Crystal record: RuMoCo2 (Pmm2)

RuMoCo2 was modelled from WMoCu2 (Pmm2; itself made from WIr by substitution) by replacing W by Ru, then replacing Cu by Co.

Method
Structure relaxed by PBE in the program VASP. Relaxed separately: the machine-learned potential PET-OMat-S.

Computing times, on virtual CPUs of a shared server
Method | k-points | One run
PBE (VASP) | 15×10×9 | 9.6 min on 2 CPUs
PET-OMat-S | n/a | under 1 s on 1 CPU
One run is the wall time to compute the 4-atom cell from scratch, at fixed geometry with those k-points, plus any analysis of its bands, orbitals and charges, which differs between methods.

The density of states is a broadened average over interpolated bands, and can be 20% or more from the value at the Fermi level itself. The Fermi velocity is from interpolated bands, which at times puts it 10 to 20% too low. The spins were started parallel, and another order may lie lower.

Structure
The crystal is orthorhombic (Pmm2). Its primitive cell in extended XYZ format, in Å:
4
Lattice="2.6318 0 0 0 4.174 0 0 0 4.5402" pbc="T T T"
Co 1.316 0 3.013
Co 1.316 2.087 1.576
Mo 0 0 0.771
Ru 0 2.087 3.721

Properties
Property | PBE | PET-OMat-S
Formation energy (eV/atom) | 0.003 | 0.007
Spin moment per atom (μB) | 0.04 | n/a
Volume per atom (Å³) | 12.47 | 12.44
Bulk modulus (GPa) | n/a | 245
Density of states at E_F (states/eV per atom) | 1.05 | n/a
Mean Fermi velocity (10⁵ m/s) | 2.7 | n/a

It has no band gap in PBE, and the states at the Fermi level are mainly Co d and Ru d.

Stability
At 0 K, PET-OMat-S finds no imaginary vibration in a supercell of 64 atoms.